Computed properties of In2GeS (R3m)

This crystal was derived from In2CS (R3m; itself made from InAs by substitution) by replacing C by Ge.

We optimised the atoms and lattice with plane-wave LDA, keeping the symmetry. For comparison we relaxed it with the machine-learned potential SevenNet-0.

Computing times, on virtual CPUs of a shared Intel Xeon (Granite Rapids) server
Method | k-points | One run
LDA | 11×11×11 | 2.3 min on 2 CPUs
r2SCAN+SOC | 11×11×11 | 10 min on 2 CPUs
HSE03 | 6×6×6 | 4.4 min on 4 CPUs
SevenNet-0 | n/a | under 1 s on 1 CPU
One run is the wall time to compute the 4-atom cell from scratch, at fixed geometry with those k-points, plus any analysis of its bands, orbitals and charges, which differs between methods.

The density of states is a broadened average over interpolated bands, and can be 20% or more from the value at the Fermi level itself. The formation energy's elemental references include the S8 molecule. The Fermi velocity is from interpolated bands, which at times puts it 10 to 20% too low.

The crystal is trigonal (R3m). Its primitive cell in POSCAR format:
In2GeS
1.0
2.1504 3.7246 0
-2.1504 3.7246 0
0 -2.4831 6.7307
Ge S In
1 1 2
Direct
0.4932 0.4932 0.4795
0.0031 0.0031 0.0094
0.6208 0.6208 0.8624
0.1329 0.1329 0.3987

At 0 K, LDA finds no imaginary vibration at the zone centre, though SevenNet-0 finds it unstable, with imaginary vibration in a supercell of 16 atoms (down to 52i cm⁻¹).

Property | Method and value
Formation energy (eV/atom) | LDA gives −0.180, SevenNet-0 gives −0.231
Volume per atom (Å³) | LDA gives 26.95, SevenNet-0 gives 29.13
Bulk modulus (GPa) | SevenNet-0 gives 37
Density of states at E_F (states/eV per atom) | LDA gives 0.21
Highest phonon at Γ (cm⁻¹) | LDA gives 241, SevenNet-0 gives 212
Mean Fermi velocity (10⁵ m/s) | LDA gives 3.9

It has no band gap in LDA, and the states at the Fermi level are mainly Ge p and In p.